Relaxed structures: NbB

In NbB, a fraction x of the Nb atoms was replaced by Ti. Every composition used one cell of 8 atoms with 4 of these sites, and the atoms and the lattice relaxed.

NbB (P21/m), relaxed in r2SCAN (our DFT code):
{"group": "P2_1/m", "cell": {"a": 3.298, "b": 3.167, "c": 4.673, "beta": 110.66}, "sites": [["B", "2e", 0.4416, 0.25, 0.8833], ["Nb", "2e", 0.1451, 0.25, 0.2906]]}

NbB (P21/m), relaxed in PBEsol (our DFT code):
{"group": "P2_1/m", "cell": {"a": 3.277, "b": 3.152, "c": 4.643, "beta": 110.66}, "sites": [["B", "2e", 0.4412, 0.25, 0.8826], ["Nb", "2e", 0.1452, 0.25, 0.2909]]}

NbB (P21/m), relaxed in MS-PBEl (VASP):
{"group": "P2_1/m", "cell": {"a": 3.298, "b": 3.163, "c": 4.663, "beta": 110.7}, "sites": [["B", "2e", 0.4413, 0.25, 0.8828], ["Nb", "2e", 0.1452, 0.25, 0.291]]}

NbB (P21/m), relaxed in r2SCAN+SOC (our DFT code):
{"group": "P2_1/m", "cell": {"a": 3.298, "b": 3.167, "c": 4.673, "beta": 110.66}, "sites": [["B", "2e", 0.4415, 0.25, 0.8833], ["Nb", "2e", 0.145, 0.25, 0.2906]]}

NbB (P21/m), relaxed in HSE06 (our DFT code):
{"group": "P2_1/m", "cell": {"a": 3.286, "b": 3.155, "c": 4.646, "beta": 110.7}, "sites": [["B", "2e", 0.4412, 0.25, 0.8826], ["Nb", "2e", 0.1456, 0.25, 0.2907]]}

NbB (P21/m), relaxed in rev-vdW-DF2 (CP2K):
{"group": "P2_1/m", "cell": {"a": 3.297, "b": 3.165, "c": 4.667, "beta": 110.68}, "sites": [["B", "2e", 0.4412, 0.25, 0.8826], ["Nb", "2e", 0.1455, 0.25, 0.2915]]}

TiNb3B4 (Cm), relaxed in PBEsol (our DFT code):
{"group": "Cm", "cell": {"a": 6.527, "b": 6.241, "c": 4.622, "beta": 110.65}, "sites": [["B", "2a", 0.0946, 0, 0.8848], ["B", "2a", 0.098, 0.5, 0.8854], ["B", "4b", 0.1542, 0.2497, 0.1171], ["Nb", "2a", 0.4474, 0, 0.2914], ["Nb", "4b", 0.3023, 0.2504, 0.7085], ["Ti", "2a", 0.4471, 0.5, 0.2874]]}

TiNb3B4 (Cm), relaxed in HSE06 (our DFT code):
{"group": "Cm", "cell": {"a": 6.531, "b": 6.251, "c": 4.629, "beta": 110.64}, "sites": [["B", "2a", 0.0945, 0, 0.8839], ["B", "2a", 0.0979, 0.5, 0.8847], ["B", "4b", 0.1543, 0.2495, 0.1179], ["Nb", "2a", 0.4475, 0, 0.2919], ["Nb", "4b", 0.3022, 0.2505, 0.7082], ["Ti", "2a", 0.4471, 0.5, 0.2872]]}

TiNbB2 (Pm), relaxed in r2SCAN (our DFT code):
{"group": "Pm", "cell": {"a": 3.286, "b": 3.096, "c": 4.625, "beta": 110.79}, "sites": [["B", "1a", 0.5566, 0, 0.1134], ["B", "1b", 0.4418, 0.5, 0.8833], ["Nb", "1b", 0.1457, 0.5, 0.2922], ["Ti", "1a", 0.8559, 0, 0.7111]]}

TiNbB2 (Pm), relaxed in PBEsol (our DFT code):
{"group": "Pm", "cell": {"a": 3.264, "b": 3.083, "c": 4.591, "beta": 110.81}, "sites": [["B", "1a", 0.5571, 0, 0.1144], ["B", "1b", 0.4411, 0.5, 0.882], ["Nb", "1b", 0.1458, 0.5, 0.2922], ["Ti", "1a", 0.856, 0, 0.7114]]}

TiNbB2 (Pm), relaxed in MS-PBEl (VASP):
{"group": "Pm", "cell": {"a": 3.292, "b": 3.098, "c": 4.623, "beta": 110.83}, "sites": [["B", "1a", 0.557, 0, 0.1147], ["B", "1b", 0.4418, 0.5, 0.8834], ["Nb", "1b", 0.1454, 0.5, 0.2919], ["Ti", "1a", 0.8558, 0, 0.7099]]}

TiNbB2 (Pm), relaxed in r2SCAN+SOC (our DFT code):
{"group": "Pm", "cell": {"a": 3.286, "b": 3.095, "c": 4.625, "beta": 110.79}, "sites": [["B", "1a", 0.5566, 0, 0.1133], ["B", "1b", 0.4418, 0.5, 0.8834], ["Nb", "1b", 0.1457, 0.5, 0.2922], ["Ti", "1a", 0.8559, 0, 0.7111]]}

TiNbB2 (Pm), relaxed in HSE06 (our DFT code):
{"group": "Pm", "cell": {"a": 3.271, "b": 3.083, "c": 4.604, "beta": 110.78}, "sites": [["B", "1a", 0.557, 0, 0.1144], ["B", "1b", 0.4415, 0.5, 0.8826], ["Nb", "1b", 0.1456, 0.5, 0.292], ["Ti", "1a", 0.8558, 0, 0.7109]]}

TiNbB2 (Pm), relaxed in rev-vdW-DF2 (CP2K):
{"group": "Pm", "cell": {"a": 3.282, "b": 3.096, "c": 4.615, "beta": 110.82}, "sites": [["B", "1a", 0.5569, 0, 0.114], ["B", "1b", 0.4412, 0.5, 0.8821], ["Nb", "1b", 0.1464, 0.5, 0.2933], ["Ti", "1a", 0.8555, 0, 0.7106]]}

Ti3NbB4 (Cm), relaxed in PBEsol (our DFT code):
{"group": "Cm", "cell": {"a": 6.519, "b": 6.114, "c": 4.555, "beta": 110.96}, "sites": [["B", "2a", 0.3436, 0, 0.8826], ["B", "2a", 0.3475, 0.5, 0.8826], ["B", "4b", 0.404, 0.2498, 0.1159], ["Nb", "2a", 0.1979, 0.5, 0.2921], ["Ti", "2a", 0.1969, 0, 0.2881], ["Ti", "4b", 0.053, 0.2506, 0.7114]]}

Ti3NbB4 (Cm), relaxed in HSE06 (our DFT code):
{"group": "Cm", "cell": {"a": 6.536, "b": 6.115, "c": 4.567, "beta": 110.97}, "sites": [["B", "2a", 0.3436, 0, 0.8829], ["B", "2a", 0.3478, 0.5, 0.8829], ["B", "4b", 0.404, 0.2499, 0.116], ["Nb", "2a", 0.1982, 0.5, 0.2932], ["Ti", "2a", 0.197, 0, 0.2884], ["Ti", "4b", 0.0527, 0.2511, 0.7103]]}

TiB (P21/m), relaxed in r2SCAN (our DFT code):
{"group": "P2_1/m", "cell": {"a": 3.28, "b": 3.048, "c": 4.539, "beta": 111.17}, "sites": [["B", "2e", 0.4414, 0.75, 0.8827], ["Ti", "2e", 0.1437, 0.75, 0.2874]]}

TiB (P21/m), relaxed in PBEsol (our DFT code):
{"group": "P2_1/m", "cell": {"a": 3.255, "b": 3.034, "c": 4.509, "beta": 111.14}, "sites": [["B", "2e", 0.4411, 0.75, 0.8821], ["Ti", "2e", 0.1438, 0.75, 0.2876]]}

TiB (P21/m), relaxed in MS-PBEl (VASP):
{"group": "P2_1/m", "cell": {"a": 3.293, "b": 3.055, "c": 4.547, "beta": 111.19}, "sites": [["B", "2e", 0.4413, 0.75, 0.8824], ["Ti", "2e", 0.1439, 0.75, 0.2887]]}

TiB (P21/m), relaxed in r2SCAN+SOC (our DFT code):
{"group": "P2_1/m", "cell": {"a": 3.281, "b": 3.048, "c": 4.538, "beta": 111.18}, "sites": [["B", "2e", 0.4413, 0.75, 0.8826], ["Ti", "2e", 0.1436, 0.75, 0.2874]]}

TiB (P21/m), relaxed in HSE06 (our DFT code):
{"group": "P2_1/m", "cell": {"a": 3.261, "b": 3.037, "c": 4.52, "beta": 111.13}, "sites": [["B", "2e", 0.4407, 0.75, 0.8818], ["Ti", "2e", 0.1433, 0.75, 0.2876]]}
